Relaxed structures: Ga5P2As3

In Ga5P2As3, one P atom in 8 (site 2 of 2) was replaced by C, N or S. All runs used one cell of 40 atoms, in which the atoms and the lattice relaxed.

C substituting for P (site 2 of 2) in Ga5P2As3 (R3m), 1 in 8, relaxed in PBEsol:
{"group": "R3m", "cell": {"a": 7.797, "c": 48.049}, "sites": [["As", "3a", 0, 0, 0.2516], ["As", "3a", 0, 0, 0.4461], ["As", "3a", 0, 0, 0.8513], ["As", "9b", 0.0013, 0.5006, 0.4482], ["As", "9b", 0.0094, 0.5047, 0.2527], ["As", "9b", 0.1673, 0.3345, 0.183], ["C", "3a", 0, 0, 0.6513], ["Ga", "3a", 0, 0, 0.2011], ["Ga", "3a", 0, 0, 0.3944], ["Ga", "3a", 0, 0, 0.6098], ["Ga", "3a", 0, 0, 0.8004], ["Ga", "3a", 0, 0, 0.9988], ["Ga", "9b", 0.0013, 0.5006, 0.3971], ["Ga", "9b", 0.0029, 0.5015, 0.6034], ["Ga", "9b", 0.0035, 0.5018, 0.2022], ["Ga", "9b", 0.168, 0.3359, 0.1323], ["Ga", "9b", 0.1873, 0.3746, 0.3311], ["P", "3a", 0, 0, 0.0484], ["P", "9b", 0.1686, 0.3373, 0.9851], ["P", "9b", 0.169, 0.338, 0.3806]]}

N substituting for P (site 2 of 2) in Ga5P2As3 (R3m), 1 in 8, relaxed in PBEsol:
{"group": "R3m", "cell": {"a": 7.819, "c": 47.775}, "sites": [["As", "3a", 0, 0, 0.2513], ["As", "3a", 0, 0, 0.4458], ["As", "3a", 0, 0, 0.8524], ["As", "9b", 0.0022, 0.5011, 0.4487], ["As", "9b", 0.0093, 0.5047, 0.2532], ["As", "9b", 0.1676, 0.3352, 0.183], ["Ga", "3a", 0, 0, 0.2004], ["Ga", "3a", 0, 0, 0.3938], ["Ga", "3a", 0, 0, 0.6094], ["Ga", "3a", 0, 0, 0.801], ["Ga", "3a", 0, 0, 0.9991], ["Ga", "9b", 0.0003, 0.5002, 0.3977], ["Ga", "9b", 0.0015, 0.5008, 0.6024], ["Ga", "9b", 0.0055, 0.5028, 0.2021], ["Ga", "9b", 0.1683, 0.3366, 0.132], ["Ga", "9b", 0.1845, 0.3689, 0.3312], ["N", "3a", 0, 0, 0.6513], ["P", "3a", 0, 0, 0.0488], ["P", "9b", 0.1671, 0.3342, 0.9845], ["P", "9b", 0.1706, 0.3411, 0.3806]]}

S substituting for P (site 2 of 2) in Ga5P2As3 (R3m), 1 in 8, relaxed in PBEsol:
{"group": "R3m", "cell": {"a": 7.917, "c": 48.153}, "sites": [["As", "3a", 0, 0, 0.1498], ["As", "3a", 0, 0, 0.5515], ["As", "3a", 0, 0, 0.7487], ["As", "9b", 0.0001, 0.5001, 0.1501], ["As", "9b", 0.0012, 0.5006, 0.7483], ["As", "9b", 0.1668, 0.3336, 0.8849], ["Ga", "3a", 0, 0, 0.2008], ["Ga", "3a", 0, 0, 0.3986], ["Ga", "3a", 0, 0, 0.6026], ["Ga", "3a", 0, 0, 0.7996], ["Ga", "3a", 0, 0, 0.9998], ["Ga", "9b", 0.0009, 0.5005, 0.6025], ["Ga", "9b", 0.0015, 0.5008, 0.3978], ["Ga", "9b", 0.1667, 0.3335, 0.5343], ["Ga", "9b", 0.167, 0.3341, 0.1327], ["Ga", "9b", 0.1734, 0.3468, 0.3328], ["P", "3a", 0, 0, 0.9509], ["P", "9b", 0.0011, 0.5005, 0.9509], ["P", "9b", 0.1673, 0.3346, 0.6823], ["S", "3a", 0, 0, 0.3485]]}
